Crystal record: La6Sn3Se2 (I4/mmm)

La6Sn3Se2 was derived from La6Sn3O2 (I4/mmm) by replacing O by Se.

We optimised the atoms and lattice with plane-wave r2SCAN in VASP, keeping the symmetry. We then ran the hybrid HSE06 (VASP) and TASK (VASP) on the result. For comparison we relaxed it with PBEsol (VASP).

Computing times, on virtual CPUs of a shared Intel Xeon server
Method | k-points | One run
r2SCAN (VASP) | 6×6×6 | 4.1 min on 16 CPUs
PBEsol (VASP) | 6×6×6 | 3.8 min on 8 CPUs
TASK (VASP) | 6×6×6 | 14 min on 6 CPUs
HSE06 (VASP) | 6×6×6 | 81 min on 16 CPUs
One run is the wall time to compute the 11-atom cell from scratch, at fixed geometry with those k-points, plus any analysis of its bands, orbitals and charges, which differs between methods. HSE06 (VASP) takes its exact exchange from every second k-point along each axis.

A machine-learned potential finds that this structure, once disturbed, distorts and gains at least 108 meV per atom. HSE06 tends to make a metal's bands too wide and its moments too large, so a GGA is often nearer to measurement. TASK is a meta-GGA for band gaps, whose exchange depends strongly on the kinetic energy density, with LDA correlation. The density of states is a broadened average over interpolated bands, and can be 20% or more from the value at the Fermi level itself.

data_La6Sn3Se2
_symmetry_space_group_name_H-M 'I4/mmm'
_symmetry_Int_Tables_number 139
_cell_length_a 5.453
_cell_length_b 5.453
_cell_length_c 26.999
_cell_angle_alpha 90
_cell_angle_beta 90
_cell_angle_gamma 90
loop_
_atom_site_label
_atom_site_fract_x
_atom_site_fract_y
_atom_site_fract_z
Se1 0 0 0.3947
Sn1 0 0 0
Sn2 0 0 0.17
La1 0 0 0.2886
La2 0 0.5 0.0761

Property | r2SCAN | HSE06 | PBEsol | TASK
Formation energy (eV/atom) | −1.076 | n/a | −0.877 | n/a
Volume per atom (Å³) | 36.49 | n/a | 34.79 | n/a
Density of states within 0.4 eV of E_F (states/eV per atom) | 0.58 | 0.45 | 0.69 | 0.41

It has no band gap in r2SCAN, and the states at the Fermi level are mainly La d. It has none in HSE06 either. The machine-learned potential MACE-MPA-0 has no result, as it relaxes the crystal to another structure.